Relaxed structures: Ir5CoAl4

Films of Ir5CoAl4 with (110) faces were cut to different thicknesses. Each has the bulk's composition, and bare surfaces. The in-plane lattice was held at the bulk's, and all atoms relaxed.

Ir5CoAl4 (P4/mmm), spin-polarized, relaxed in r2SCAN:
{"group": "P4/mmm", "cell": {"a": 2.99, "c": 14.912}, "sites": [["Al", "2g", 0, 0, 0.1963], ["Al", "2g", 0, 0, 0.3991], ["Co", "1a", 0, 0, 0], ["Ir", "1d", 0.5, 0.5, 0.5], ["Ir", "2h", 0.5, 0.5, 0.1008], ["Ir", "2h", 0.5, 0.5, 0.3004]]}

The (110) surface of Ir5CoAl4 (P4/mmm), 4.2 Å film, spin-polarized, relaxed in PBEsol:
20
Lattice="14.9348 0 0 0 4.205 0 0 0 15.1027" pbc="T T F"
Co 0 2.102 6.424
Al 2.969 2.102 6.401
Al 11.966 2.102 6.401
Ir 4.436 0 6.539
Ir 7.467 0 6.535
Ir 10.498 0 6.539
Al 5.96 2.102 6.479
Al 8.975 2.102 6.479
Ir 1.426 0 6.647
Ir 13.508 0 6.647
Ir 1.426 2.102 8.455
Ir 13.508 2.102 8.455
Al 5.96 0 8.624
Al 8.975 0 8.624
Ir 4.436 2.102 8.564
Ir 7.467 2.102 8.568
Ir 10.498 2.102 8.564
Co 0 0 8.679
Al 2.969 0 8.701
Al 11.966 0 8.701

The (110) surface of Ir5CoAl4 (P4/mmm), 4.2 Å film, spin-polarized, relaxed in r2SCAN (doubtful):
20
Lattice="14.9123 0 0 0 4.2284 0 0 0 15.1027" pbc="T T F"
Al 3.012 2.114 6.424
Al 11.9 2.114 6.424
Ir 4.472 0 6.528
Ir 7.456 0 6.529
Ir 10.44 0 6.528
Co 0 2.114 6.524
Al 5.968 2.114 6.479
Al 8.944 2.114 6.479
Ir 1.504 0 6.604
Ir 13.408 0 6.604
Ir 1.504 2.114 8.498
Ir 13.408 2.114 8.498
Co 0 0 8.578
Al 5.968 0 8.623
Al 8.944 0 8.623
Ir 4.472 2.114 8.574
Ir 7.456 2.114 8.574
Ir 10.44 2.114 8.574
Al 3.012 0 8.678
Al 11.9 0 8.678

The (110) surface of Ir5CoAl4 (P4/mmm), 6.3 Å film, spin-polarized, relaxed in PBEsol:
30
Lattice="14.9348 0 0 0 4.205 0 0 0 17.2053" pbc="T T F"
Al 2.971 2.102 6.365
Al 5.979 2.102 6.397
Al 8.956 2.102 6.397
Al 11.963 2.102 6.365
Ir 4.495 0 6.562
Ir 7.467 0 6.573
Ir 10.44 0 6.562
Co 0 2.102 6.604
Ir 1.499 0 6.656
Ir 13.435 0 6.656
Co 0 0 8.603
Al 3.046 0 8.603
Al 5.983 0 8.603
Al 8.952 0 8.603
Al 11.889 0 8.603
Ir 1.551 2.102 8.603
Ir 4.504 2.102 8.603
Ir 7.467 2.102 8.603
Ir 10.431 2.102 8.603
Ir 13.384 2.102 8.603
Ir 1.499 0 10.549
Ir 13.435 0 10.549
Ir 4.495 0 10.644
Ir 7.467 0 10.633
Ir 10.44 0 10.644
Co 0 2.102 10.602
Al 2.971 2.102 10.841
Al 5.979 2.102 10.809
Al 8.956 2.102 10.809
Al 11.963 2.102 10.841

The (110) surface of Ir5CoAl4 (P4/mmm), 6.3 Å film, spin-polarized, relaxed in r2SCAN:
30
Lattice="14.9123 0 0 0 4.2284 0 0 0 17.2053" pbc="T T F"
Al 2.984 2.114 6.401
Al 5.978 2.114 6.401
Al 8.934 2.114 6.401
Al 11.928 2.114 6.401
Co 0 2.114 6.538
Ir 1.501 0 6.63
Ir 4.5 0 6.564
Ir 7.456 0 6.567
Ir 10.412 0 6.564
Ir 13.412 0 6.63
Co 0 0 8.603
Al 3.033 0 8.603
Al 5.979 0 8.603
Al 8.934 0 8.603
Al 11.879 0 8.603
Ir 1.535 2.114 8.603
Ir 4.495 2.114 8.603
Ir 7.456 2.114 8.603
Ir 10.417 2.114 8.603
Ir 13.377 2.114 8.603
Ir 1.501 0 10.576
Ir 4.5 0 10.641
Ir 7.456 0 10.638
Ir 10.412 0 10.641
Ir 13.412 0 10.576
Co 0 2.114 10.668
Al 2.984 2.114 10.804
Al 5.978 2.114 10.805
Al 8.934 2.114 10.805
Al 11.928 2.114 10.804

The (110) surface of Ir5CoAl4 (P4/mmm), 8.4 Å film, spin-polarized, relaxed in PBEsol:
40
Lattice="14.9348 0 0 0 4.205 0 0 0 19.308" pbc="T T F"
Al 2.968 2.102 6.346
Al 5.99 2.102 6.329
Al 8.945 2.102 6.329
Al 11.966 2.102 6.346
Ir 4.496 0 6.557
Ir 7.467 0 6.555
Ir 10.439 0 6.557
Co 0 2.102 6.642
Ir 1.459 0 6.699
Ir 13.476 0 6.699
Al 3.053 0 8.595
Al 5.995 0 8.572
Al 8.94 0 8.572
Al 11.882 0 8.595
Ir 1.582 2.102 8.612
Ir 4.531 2.102 8.614
Ir 7.467 2.102 8.623
Ir 10.404 2.102 8.614
Ir 13.352 2.102 8.612
Co 0 0 8.753
Co 0 2.102 10.555
Ir 1.582 0 10.696
Ir 4.531 0 10.694
Ir 7.467 0 10.685
Ir 10.404 0 10.694
Ir 13.352 0 10.696
Al 3.053 2.102 10.713
Al 5.995 2.102 10.736
Al 8.94 2.102 10.736
Al 11.882 2.102 10.713
Ir 1.459 2.102 12.609
Ir 13.476 2.102 12.609
Co 0 0 12.666
Ir 4.496 2.102 12.751
Ir 7.467 2.102 12.753
Ir 10.439 2.102 12.751
Al 2.968 0 12.962
Al 5.99 0 12.979
Al 8.945 0 12.979
Al 11.966 0 12.962

The (110) surface of Ir5CoAl4 (P4/mmm), 8.4 Å film, spin-polarized, relaxed in r2SCAN:
40
Lattice="14.9123 0 0 0 4.2284 0 0 0 19.308" pbc="T T F"
Al 2.969 2.114 6.38
Al 5.976 2.114 6.365
Al 8.936 2.114 6.365
Al 11.943 2.114 6.38
Co 0 2.114 6.47
Ir 1.459 0 6.624
Ir 4.485 0 6.561
Ir 7.456 0 6.564
Ir 10.428 0 6.561
Ir 13.453 0 6.624
Al 2.995 0 8.59
Al 5.971 0 8.574
Al 8.942 0 8.574
Al 11.917 0 8.59
Ir 1.525 2.114 8.604
Ir 4.498 2.114 8.624
Ir 7.456 2.114 8.631
Ir 10.414 2.114 8.624
Ir 13.387 2.114 8.604
Co 0 0 8.664
Co 0 2.114 10.644
Ir 1.525 0 10.704
Ir 4.498 0 10.684
Ir 7.456 0 10.677
Ir 10.414 0 10.684
Ir 13.387 0 10.704
Al 2.995 2.114 10.718
Al 5.971 2.114 10.734
Al 8.942 2.114 10.734
Al 11.917 2.114 10.718
Ir 1.459 2.114 12.684
Ir 4.485 2.114 12.747
Ir 7.456 2.114 12.744
Ir 10.428 2.114 12.747
Ir 13.453 2.114 12.684
Co 0 0 12.838
Al 2.969 0 12.928
Al 5.976 0 12.943
Al 8.936 0 12.943
Al 11.943 0 12.928
